Relaxed structures: InAlO3

Hydrostatic pressure was applied to InAlO3. The atoms and the lattice relaxed at each pressure.

InAlO3 (R3m), relaxed in LDA (Quantum ESPRESSO):
{"group": "R3m", "cell": {"a": 3.215, "c": 17.768}, "sites": [["Al", "3a", 0, 0, 0.6938], ["In", "3a", 0, 0, 0.193], ["O", "3a", 0, 0, 0.028], ["O", "3a", 0, 0, 0.5885], ["O", "3a", 0, 0, 0.7996]]}

InAlO3 (R3m), at 3 GPa, relaxed in r2SCAN (VASP):
{"group": "R3m", "cell": {"a": 3.228, "c": 17.858}, "sites": [["Al", "3a", 0, 0, 0.6938], ["In", "3a", 0, 0, 0.193], ["O", "3a", 0, 0, 0.0281], ["O", "3a", 0, 0, 0.5891], ["O", "3a", 0, 0, 0.7991]]}

InAlO3 (R3m), at 3 GPa, relaxed in PBEsol (VASP):
{"group": "R3m", "cell": {"a": 3.23, "c": 17.874}, "sites": [["Al", "3a", 0, 0, 0.6938], ["In", "3a", 0, 0, 0.1931], ["O", "3a", 0, 0, 0.028], ["O", "3a", 0, 0, 0.5889], ["O", "3a", 0, 0, 0.7992]]}

InAlO3 (R3m), at 3 GPa, relaxed in LDA (Quantum ESPRESSO):
{"group": "R3m", "cell": {"a": 3.2, "c": 17.684}, "sites": [["Al", "3a", 0, 0, 0.3062], ["In", "3a", 0, 0, 0.807], ["O", "3a", 0, 0, 0.2004], ["O", "3a", 0, 0, 0.4114], ["O", "3a", 0, 0, 0.972]]}

InAlO3 (R3m), at 6 GPa, relaxed in r2SCAN (VASP):
{"group": "R3m", "cell": {"a": 3.213, "c": 17.779}, "sites": [["Al", "3a", 0, 0, 0.6938], ["In", "3a", 0, 0, 0.193], ["O", "3a", 0, 0, 0.028], ["O", "3a", 0, 0, 0.5891], ["O", "3a", 0, 0, 0.799]]}

InAlO3 (R3m), at 6 GPa, relaxed in PBEsol (VASP):
{"group": "R3m", "cell": {"a": 3.215, "c": 17.793}, "sites": [["Al", "3a", 0, 0, 0.3062], ["In", "3a", 0, 0, 0.8069], ["O", "3a", 0, 0, 0.2008], ["O", "3a", 0, 0, 0.4111], ["O", "3a", 0, 0, 0.972]]}

InAlO3 (R3m), at 6 GPa, relaxed in LDA (Quantum ESPRESSO):
{"group": "R3m", "cell": {"a": 3.186, "c": 17.607}, "sites": [["Al", "3a", 0, 0, 0.6938], ["In", "3a", 0, 0, 0.1931], ["O", "3a", 0, 0, 0.028], ["O", "3a", 0, 0, 0.5886], ["O", "3a", 0, 0, 0.7995]]}

InAlO3 (R3m), at 12 GPa, relaxed in r2SCAN (VASP):
{"group": "R3m", "cell": {"a": 3.187, "c": 17.637}, "sites": [["Al", "3a", 0, 0, 0.3062], ["In", "3a", 0, 0, 0.8069], ["O", "3a", 0, 0, 0.2011], ["O", "3a", 0, 0, 0.4108], ["O", "3a", 0, 0, 0.972]]}

InAlO3 (R3m), at 12 GPa, relaxed in PBEsol (VASP):
{"group": "R3m", "cell": {"a": 3.188, "c": 17.642}, "sites": [["Al", "3a", 0, 0, 0.3061], ["In", "3a", 0, 0, 0.8068], ["O", "3a", 0, 0, 0.201], ["O", "3a", 0, 0, 0.4109], ["O", "3a", 0, 0, 0.9721]]}

InAlO3 (R3m), at 12 GPa, relaxed in LDA (Quantum ESPRESSO):
{"group": "R3m", "cell": {"a": 3.161, "c": 17.466}, "sites": [["Al", "3a", 0, 0, 0.6938], ["In", "3a", 0, 0, 0.1931], ["O", "3a", 0, 0, 0.0279], ["O", "3a", 0, 0, 0.5887], ["O", "3a", 0, 0, 0.7994]]}
